Relaxed structures: Ta5Mo

In Ta5Mo, one Ta atom in 20 (site 3 of 3) was replaced by Sc or Hf. All runs used one cell of 24 atoms, in which the atoms and the lattice relaxed.

Ta5Mo (C2/m), relaxed in r2SCAN:
{"group": "C2/m", "cell": {"a": 4.638, "b": 13.945, "c": 3.267, "beta": 90.23}, "sites": [["Mo", "2d", 0, 0.5, 0.5], ["Ta", "2a", 0, 0, 0], ["Ta", "4g", 0, 0.3402, 0], ["Ta", "4h", 0, 0.171, 0.5]]}

Ta5Mo (C2/m), relaxed in PBEsol:
{"group": "C2/m", "cell": {"a": 4.614, "b": 13.821, "c": 3.242, "beta": 90.22}, "sites": [["Mo", "2d", 0, 0.5, 0.5], ["Ta", "2a", 0, 0, 0], ["Ta", "4g", 0, 0.3394, 0], ["Ta", "4h", 0, 0.1699, 0.5]]}

Ta5Mo (C2/m), relaxed in r2SCAN+D3(BJ)-ATM:
{"group": "C2/m", "cell": {"a": 4.627, "b": 13.909, "c": 3.259, "beta": 90.15}, "sites": [["Mo", "2d", 0, 0.5, 0.5], ["Ta", "2a", 0, 0, 0], ["Ta", "4g", 0, 0.3402, 0], ["Ta", "4h", 0, 0.1709, 0.5]]}

Ta5Mo (C2/m), relaxed in HSE06:
{"group": "C2/m", "cell": {"a": 4.627, "b": 13.996, "c": 3.266, "beta": 90.49}, "sites": [["Mo", "2d", 0, 0.5, 0.5], ["Ta", "2a", 0, 0, 0], ["Ta", "4g", 0, 0.3423, 0], ["Ta", "4h", 0, 0.1733, 0.5]]}

Ta5Mo (C2/m), relaxed in HSEsol:
{"group": "C2/m", "cell": {"a": 4.587, "b": 13.895, "c": 3.248, "beta": 90.49}, "sites": [["Mo", "2d", 0, 0.5, 0.5], ["Ta", "2a", 0, 0, 0], ["Ta", "4g", 0, 0.3421, 0], ["Ta", "4h", 0, 0.1732, 0.5]]}

Sc substituting for Ta (site 3 of 3) in Ta5Mo (C2/m), 1 in 20, relaxed in r2SCAN:
24
Lattice="-4.6495 0 -6.5449 4.6278 0 -6.5295 -2.3248 -7.0223 -3.2725" pbc="T T T"
Ta -0.058 -4.791 -13.101
Ta -0.028 -0.015 -13.064
Mo -4.661 -7.019 -11.451
Mo -0.016 -7.019 -11.437
Ta -2.338 -4.632 -11.444
Ta -0.022 -2.404 -11.435
Ta -4.619 -4.791 -9.787
Ta -0.056 -4.816 -9.79
Ta -2.338 -2.256 -9.811
Ta 2.307 -2.17 -9.787
Ta -0.02 -0.008 -9.811
Mo -4.652 -7.003 -8.179
Ta 2.301 -4.618 -8.193
Ta -4.652 -2.397 -8.179
Ta -0.014 -2.418 -8.172
Ta -2.328 -4.618 -8.15
Ta 0.029 -4.816 -6.553
Ta -2.334 -2.17 -6.556
Ta 2.31 -2.256 -6.532
Ta -0.007 -0.008 -6.532
Sc -2.327 -4.584 -4.907
Ta -0.005 -2.404 -4.908
Mo 2.311 -0.019 -4.899
Ta 0.001 -0.015 -3.279

Sc substituting for Ta (site 3 of 3) in Ta5Mo (C2/m), 1 in 20, relaxed in PBEsol:
24
Lattice="-4.6148 0 -6.4882 4.6151 0 -6.4884 -2.3074 -6.9508 -3.2441" pbc="T T T"
Ta -0.033 -4.728 -13.003
Ta -0.004 -0.017 -12.966
Mo -4.621 -6.945 -11.357
Mo 0.007 -6.945 -11.352
Ta -2.307 -4.604 -11.355
Ta 0.002 -2.37 -11.35
Ta -4.581 -4.728 -9.706
Ta -0.035 -4.747 -9.715
Ta -2.309 -2.248 -9.735
Ta 2.313 -2.162 -9.714
Ta -0.003 -0.008 -9.738
Mo -4.615 -6.934 -8.11
Ta -2.304 -4.587 -8.086
Ta 2.304 -4.587 -8.135
Ta -4.615 -2.358 -8.11
Ta 0 -2.372 -8.11
Ta 0.036 -4.747 -6.506
Ta -2.313 -2.162 -6.507
Ta 2.31 -2.248 -6.486
Ta 0.004 -0.008 -6.483
Sc -2.307 -4.546 -4.866
Ta -0.002 -2.37 -4.87
Mo 2.308 -0.02 -4.866
Ta 0.004 -0.017 -3.255

Sc substituting for Ta (site 3 of 3) in Ta5Mo (C2/m), 1 in 20, relaxed in r2SCAN+D3(BJ)-ATM:
24
Lattice="-4.638 0 -6.5277 4.6187 0 -6.514 -2.319 -7.0004 -3.2639" pbc="T T T"
Ta -0.054 -4.774 -13.068
Ta -0.025 -0.015 -13.032
Mo -4.649 -6.996 -11.421
Mo -0.013 -6.996 -11.409
Ta -2.331 -4.619 -11.415
Ta -0.019 -2.396 -11.406
Ta -4.608 -4.774 -9.762
Ta -0.053 -4.798 -9.766
Ta -2.331 -2.25 -9.786
Ta 2.304 -2.167 -9.764
Ta -0.018 -0.007 -9.786
Mo -4.64 -6.982 -8.158
Ta 2.297 -4.605 -8.174
Ta -4.64 -2.388 -8.158
Ta -0.012 -2.407 -8.151
Ta -2.321 -4.605 -8.128
Ta 0.029 -4.798 -6.537
Ta 2.307 -2.25 -6.516
Ta -2.328 -2.167 -6.538
Ta -0.006 -0.007 -6.516
Sc -2.321 -4.572 -4.894
Ta -0.005 -2.396 -4.896
Mo 2.307 -0.019 -4.887
Ta 0.001 -0.015 -3.27

Sc substituting for Ta (site 3 of 3) in Ta5Mo (C2/m), 1 in 20, relaxed in HSE06:
24
Lattice="-4.6489 0 -6.5304 4.6259 0 -6.5141 -2.3245 -7.0501 -3.2652" pbc="T T T"
Ta -0.061 -4.834 -13.074
Ta -0.032 -0.009 -13.039
Mo -4.658 -7.048 -11.424
Mo -0.02 -7.048 -11.412
Ta -2.339 -4.624 -11.418
Ta -0.03 -2.429 -11.411
Ta -0.061 -4.865 -9.772
Ta -4.616 -4.834 -9.762
Ta -2.338 -2.244 -9.787
Ta 2.303 -2.154 -9.771
Ta -0.024 -0.007 -9.788
Mo -4.652 -7.029 -8.161
Ta 2.295 -4.615 -8.181
Ta -0.014 -2.453 -8.153
Ta -4.652 -2.426 -8.161
Ta -2.323 -4.615 -8.124
Ta 0.032 -4.865 -6.534
Ta -2.332 -2.154 -6.534
Ta 2.309 -2.244 -6.518
Ta -0.005 -0.007 -6.517
Sc -2.327 -4.585 -4.896
Ta 0.001 -2.429 -4.894
Mo 2.31 -0.023 -4.888
Ta 0.003 -0.009 -3.267

Sc substituting for Ta (site 3 of 3) in Ta5Mo (C2/m), 1 in 20, relaxed in HSEsol:
24
Lattice="-4.6143 0 -6.4936 4.5799 0 -6.4691 -2.3072 -7.001 -3.2468" pbc="T T T"
Ta -0.071 -4.796 -12.99
Ta -0.042 -0.009 -12.958
Mo -4.627 -6.998 -11.358
Mo -0.031 -6.998 -11.339
Ta -2.329 -4.596 -11.348
Ta -0.036 -2.411 -11.34
Ta -4.586 -4.796 -9.707
Ta -0.069 -4.828 -9.711
Ta -2.326 -2.232 -9.728
Ta 2.275 -2.144 -9.708
Ta -0.031 -0.006 -9.727
Mo -4.619 -6.979 -8.114
Ta -2.311 -4.584 -8.073
Ta 2.268 -4.584 -8.13
Ta -4.619 -2.406 -8.114
Ta -0.022 -2.435 -8.102
Ta 0.026 -4.828 -6.492
Ta 2.282 -2.232 -6.475
Ta -2.318 -2.144 -6.496
Ta -0.012 -0.006 -6.477
Sc -2.311 -4.555 -4.867
Ta -0.007 -2.411 -4.863
Mo 2.286 -0.022 -4.855
Ta -0.001 -0.009 -3.246

Hf substituting for Ta (site 3 of 3) in Ta5Mo (C2/m), 1 in 20, relaxed in r2SCAN:
24
Lattice="-4.6559 0 -6.557 4.6265 0 -6.5361 -2.328 -7.0097 -3.2785" pbc="T T T"
Ta -0.061 -4.778 -13.112
Ta -0.034 -0.017 -13.077
Mo -4.67 -7.005 -11.47
Mo -0.023 -7.005 -11.453
Ta -2.346 -4.621 -11.462
Ta -0.021 -2.411 -11.452
Ta -4.631 -4.778 -9.811
Ta -0.057 -4.795 -9.801
Ta -2.343 -2.248 -9.829
Ta 2.299 -2.176 -9.792
Ta -0.025 -0.008 -9.823
Mo -4.66 -6.994 -8.194
Ta -2.338 -4.612 -8.17
Ta 2.301 -4.612 -8.196
Ta -4.66 -2.395 -8.194
Ta -0.018 -2.408 -8.183
Ta 0.021 -4.795 -6.565
Ta -2.336 -2.176 -6.574
Ta 2.306 -2.248 -6.538
Ta -0.011 -0.008 -6.544
Hf -2.332 -4.571 -4.915
Ta -0.016 -2.411 -4.915
Mo 2.31 -0.019 -4.905
Ta -0.003 -0.017 -3.289

Hf substituting for Ta (site 3 of 3) in Ta5Mo (C2/m), 1 in 20, relaxed in PBEsol:
24
Lattice="-4.6158 0 -6.4919 4.6244 0 -6.498 -2.3079 -6.9415 -3.2459" pbc="T T T"
Ta -0.022 -4.718 -13.009
Ta 0.005 -0.019 -12.974
Mo -4.617 -6.937 -11.366
Mo 0.012 -6.937 -11.363
Ta -2.302 -4.594 -11.365
Ta 0.013 -2.372 -11.362
Ta -4.583 -4.718 -9.72
Ta -0.025 -4.729 -9.724
Ta -2.303 -2.24 -9.745
Ta 2.318 -2.172 -9.72
Ta 0.003 -0.007 -9.745
Mo -4.615 -6.929 -8.116
Ta -2.304 -4.583 -8.1
Ta 2.314 -4.583 -8.138
Ta -4.615 -2.357 -8.116
Ta 0.005 -2.361 -8.119
Ta 0.036 -4.729 -6.514
Ta -2.307 -2.172 -6.518
Ta 2.314 -2.24 -6.493
Ta 0.008 -0.007 -6.492
Hf -2.307 -4.543 -4.87
Ta -0.002 -2.372 -4.875
Mo 2.313 -0.018 -4.873
Ta 0.006 -0.019 -3.263

Hf substituting for Ta (site 3 of 3) in Ta5Mo (C2/m), 1 in 20, relaxed in r2SCAN+D3(BJ)-ATM:
24
Lattice="-4.6458 0 -6.5395 4.6183 0 -6.52 -2.3229 -6.9892 -3.2698" pbc="T T T"
Ta -0.059 -4.762 -13.079
Ta -0.032 -0.018 -13.044
Mo -4.66 -6.984 -11.44
Mo -0.02 -6.984 -11.424
Ta -2.34 -4.609 -11.432
Ta -0.019 -2.402 -11.422
Ta -4.621 -4.762 -9.785
Ta -0.055 -4.778 -9.776
Ta -2.337 -2.243 -9.803
Ta 2.296 -2.173 -9.767
Ta -0.024 -0.007 -9.797
Mo -4.649 -6.974 -8.172
Ta 2.297 -4.6 -8.177
Ta -4.649 -2.386 -8.172
Ta -0.017 -2.397 -8.162
Ta -2.332 -4.6 -8.148
Ta -2.331 -2.173 -6.557
Ta 0.021 -4.778 -6.548
Ta 2.302 -2.243 -6.521
Ta -0.01 -0.007 -6.527
Hf -2.326 -4.56 -4.902
Ta -0.015 -2.402 -4.902
Mo 2.306 -0.019 -4.892
Ta -0.003 -0.018 -3.28

Hf substituting for Ta (site 3 of 3) in Ta5Mo (C2/m), 1 in 20, relaxed in HSE06:
24
Lattice="-4.6535 0 -6.545 4.6208 0 -6.5218 -2.3267 -7.0391 -3.2725" pbc="T T T"
Ta -0.067 -4.82 -13.086
Ta -0.037 -0.014 -13.052
Mo -4.667 -7.035 -11.448
Mo -0.028 -7.035 -11.43
Ta -2.347 -4.615 -11.439
Ta -0.026 -2.439 -11.429
Ta -4.627 -4.82 -9.792
Ta -0.063 -4.843 -9.783
Ta -2.343 -2.236 -9.81
Ta 2.294 -2.162 -9.774
Ta -0.029 -0.008 -9.803
Mo -4.658 -7.021 -8.178
Ta -2.337 -4.608 -8.15
Ta 2.296 -4.608 -8.183
Ta -4.658 -2.428 -8.178
Ta -0.02 -2.444 -8.167
Ta 0.022 -4.843 -6.551
Ta -2.335 -2.162 -6.559
Ta 2.303 -2.236 -6.524
Ta -0.012 -0.008 -6.53
Hf -2.331 -4.571 -4.906
Ta -0.015 -2.439 -4.904
Mo 2.306 -0.021 -4.894
Ta -0.004 -0.014 -3.281

Hf substituting for Ta (site 3 of 3) in Ta5Mo (C2/m), 1 in 20, relaxed in HSEsol:
24
Lattice="-4.6203 0 -6.514 4.5754 0 -6.4821 -2.3102 -6.9852 -3.257" pbc="T T T"
Ta -0.077 -4.78 -13.014
Ta -0.05 -0.014 -12.983
Mo -4.638 -6.982 -11.391
Mo -0.038 -6.982 -11.368
Ta -2.338 -4.582 -11.38
Ta -0.037 -2.418 -11.367
Ta -2.333 -2.221 -9.758
Ta -0.038 -0.008 -9.751
Ta -4.599 -4.78 -9.746
Ta -0.07 -4.801 -9.73
Ta 2.265 -2.15 -9.72
Mo -4.626 -6.968 -8.139
Ta -2.326 -4.574 -8.108
Ta 2.27 -4.574 -8.137
Ta -4.626 -2.409 -8.139
Ta -0.028 -2.424 -8.123
Ta 0.014 -4.801 -6.515
Ta -2.322 -2.15 -6.525
Ta 2.277 -2.221 -6.487
Ta -0.019 -0.008 -6.494
Hf -2.316 -4.536 -4.882
Ta -0.019 -2.418 -4.878
Mo 2.282 -0.02 -4.866
Ta -0.007 -0.014 -3.263
